Relaxed structures: Cr2Al

A uniaxial stress strained Cr2Al along [001]. Positive strain is tensile. The atoms and the rest of the lattice relaxed, so that the only stress is the imposed one.

Cr2Al (I4/mmm), relaxed in LDA (VASP):
{"group": "I4/mmm", "cell": {"a": 2.891, "c": 8.533}, "sites": [["Al", "2a", 0, 0, 0], ["Cr", "4e", 0, 0, 0.3145]]}

Cr2Al (I4/mmm), relaxed in TM (VASP):
{"group": "I4/mmm", "cell": {"a": 2.918, "c": 8.602}, "sites": [["Al", "2a", 0, 0, 0], ["Cr", "4e", 0, 0, 0.3152]]}

Cr2Al (I4/mmm), +0.5% uniaxial strain along [001], relaxed in r2SCAN (our DFT code):
{"group": "I4/mmm", "cell": {"a": 2.926, "c": 8.68}, "sites": [["Al", "2a", 0, 0, 0], ["Cr", "4e", 0, 0, 0.3148]]}

Cr2Al (I4/mmm), +0.5% uniaxial strain along [001], relaxed in PBEsol (Quantum ESPRESSO):
{"group": "I4/mmm", "cell": {"a": 2.919, "c": 8.612}, "sites": [["Al", "2a", 0, 0, 0], ["Cr", "4e", 0, 0, 0.315]]}

Cr2Al (I4/mmm), +0.5% uniaxial strain along [001], relaxed in LDA (VASP):
{"group": "I4/mmm", "cell": {"a": 2.887, "c": 8.576}, "sites": [["Al", "2a", 0, 0, 0], ["Cr", "4e", 0, 0, 0.3143]]}

Cr2Al (I4/mmm), +0.5% uniaxial strain along [001], relaxed in r2SCAN+rVV10 (VASP):
{"group": "I4/mmm", "cell": {"a": 2.912, "c": 8.663}, "sites": [["Al", "2a", 0, 0, 0], ["Cr", "4e", 0, 0, 0.3145]]}

Cr2Al (I4/mmm), +0.5% uniaxial strain along [001], relaxed in TM (VASP):
{"group": "I4/mmm", "cell": {"a": 2.914, "c": 8.644}, "sites": [["Al", "2a", 0, 0, 0], ["Cr", "4e", 0, 0, 0.315]]}

Cr2Al (I4/mmm), +0.5% uniaxial strain along [001], relaxed in HSE06 (our DFT code):
{"group": "I4/mmm", "cell": {"a": 2.898, "c": 8.74}, "sites": [["Al", "2a", 0, 0, 0], ["Cr", "4e", 0, 0, 0.3137]]}

Cr2Al (I4/mmm), +1% uniaxial strain along [001], relaxed in r2SCAN (our DFT code):
{"group": "I4/mmm", "cell": {"a": 2.922, "c": 8.724}, "sites": [["Al", "2a", 0, 0, 0], ["Cr", "4e", 0, 0, 0.3146]]}

Cr2Al (I4/mmm), +1% uniaxial strain along [001], relaxed in PBEsol (Quantum ESPRESSO):
{"group": "I4/mmm", "cell": {"a": 2.915, "c": 8.655}, "sites": [["Al", "2a", 0, 0, 0], ["Cr", "4e", 0, 0, 0.3148]]}

Cr2Al (I4/mmm), +1% uniaxial strain along [001], relaxed in LDA (VASP):
{"group": "I4/mmm", "cell": {"a": 2.883, "c": 8.618}, "sites": [["Al", "2a", 0, 0, 0], ["Cr", "4e", 0, 0, 0.3141]]}

Cr2Al (I4/mmm), +1% uniaxial strain along [001], relaxed in r2SCAN+rVV10 (VASP):
{"group": "I4/mmm", "cell": {"a": 2.909, "c": 8.706}, "sites": [["Al", "2a", 0, 0, 0], ["Cr", "4e", 0, 0, 0.3143]]}

Cr2Al (I4/mmm), +1% uniaxial strain along [001], relaxed in TM (VASP):
{"group": "I4/mmm", "cell": {"a": 2.91, "c": 8.687}, "sites": [["Al", "2a", 0, 0, 0], ["Cr", "4e", 0, 0, 0.3148]]}

Cr2Al (I4/mmm), +1% uniaxial strain along [001], relaxed in HSE06 (our DFT code):
{"group": "I4/mmm", "cell": {"a": 2.895, "c": 8.784}, "sites": [["Al", "2a", 0, 0, 0], ["Cr", "4e", 0, 0, 0.3135]]}

Cr2Al (I4/mmm), +1.5% uniaxial strain along [001], relaxed in r2SCAN (our DFT code):
{"group": "I4/mmm", "cell": {"a": 2.919, "c": 8.767}, "sites": [["Al", "2a", 0, 0, 0], ["Cr", "4e", 0, 0, 0.3144]]}

Cr2Al (I4/mmm), +1.5% uniaxial strain along [001], relaxed in PBEsol (Quantum ESPRESSO):
{"group": "I4/mmm", "cell": {"a": 2.912, "c": 8.698}, "sites": [["Al", "2a", 0, 0, 0], ["Cr", "4e", 0, 0, 0.3146]]}

Cr2Al (I4/mmm), +1.5% uniaxial strain along [001], relaxed in LDA (VASP):
{"group": "I4/mmm", "cell": {"a": 2.88, "c": 8.661}, "sites": [["Al", "2a", 0, 0, 0], ["Cr", "4e", 0, 0, 0.3139]]}

Cr2Al (I4/mmm), +1.5% uniaxial strain along [001], relaxed in r2SCAN+rVV10 (VASP):
{"group": "I4/mmm", "cell": {"a": 2.905, "c": 8.749}, "sites": [["Al", "2a", 0, 0, 0], ["Cr", "4e", 0, 0, 0.3141]]}

Cr2Al (I4/mmm), +1.5% uniaxial strain along [001], relaxed in TM (VASP):
{"group": "I4/mmm", "cell": {"a": 2.907, "c": 8.73}, "sites": [["Al", "2a", 0, 0, 0], ["Cr", "4e", 0, 0, 0.3146]]}

Cr2Al (I4/mmm), +1.5% uniaxial strain along [001], relaxed in HSE06 (our DFT code):
{"group": "I4/mmm", "cell": {"a": 2.892, "c": 8.827}, "sites": [["Al", "2a", 0, 0, 0], ["Cr", "4e", 0, 0, 0.3134]]}

Cr2Al (I4/mmm), +1.5% uniaxial strain along [001], other dimensions held, relaxed in r2SCAN (our DFT code):
{"group": "I4/mmm", "cell": {"a": 2.929, "c": 8.767}, "sites": [["Al", "2a", 0, 0, 0], ["Cr", "4e", 0, 0, 0.3144]]}

Cr2Al (I4/mmm), +1.5% uniaxial strain along [001], other dimensions held, relaxed in PBEsol (Quantum ESPRESSO):
{"group": "I4/mmm", "cell": {"a": 2.923, "c": 8.698}, "sites": [["Al", "2a", 0, 0, 0], ["Cr", "4e", 0, 0, 0.3146]]}

Cr2Al (I4/mmm), +1.5% uniaxial strain along [001], other dimensions held, relaxed in LDA (VASP):
{"group": "I4/mmm", "cell": {"a": 2.891, "c": 8.661}, "sites": [["Al", "2a", 0, 0, 0], ["Cr", "4e", 0, 0, 0.3138]]}

Cr2Al (I4/mmm), +1.5% uniaxial strain along [001], other dimensions held, relaxed in r2SCAN+rVV10 (VASP):
{"group": "I4/mmm", "cell": {"a": 2.916, "c": 8.749}, "sites": [["Al", "2a", 0, 0, 0], ["Cr", "4e", 0, 0, 0.3141]]}

Cr2Al (I4/mmm), +1.5% uniaxial strain along [001], other dimensions held, relaxed in TM (VASP):
{"group": "I4/mmm", "cell": {"a": 2.918, "c": 8.73}, "sites": [["Al", "2a", 0, 0, 0], ["Cr", "4e", 0, 0, 0.3146]]}

Cr2Al (I4/mmm), +1.5% uniaxial strain along [001], other dimensions held, relaxed in HSE06 (our DFT code):
{"group": "I4/mmm", "cell": {"a": 2.901, "c": 8.827}, "sites": [["Al", "2a", 0, 0, 0], ["Cr", "4e", 0, 0, 0.3133]]}
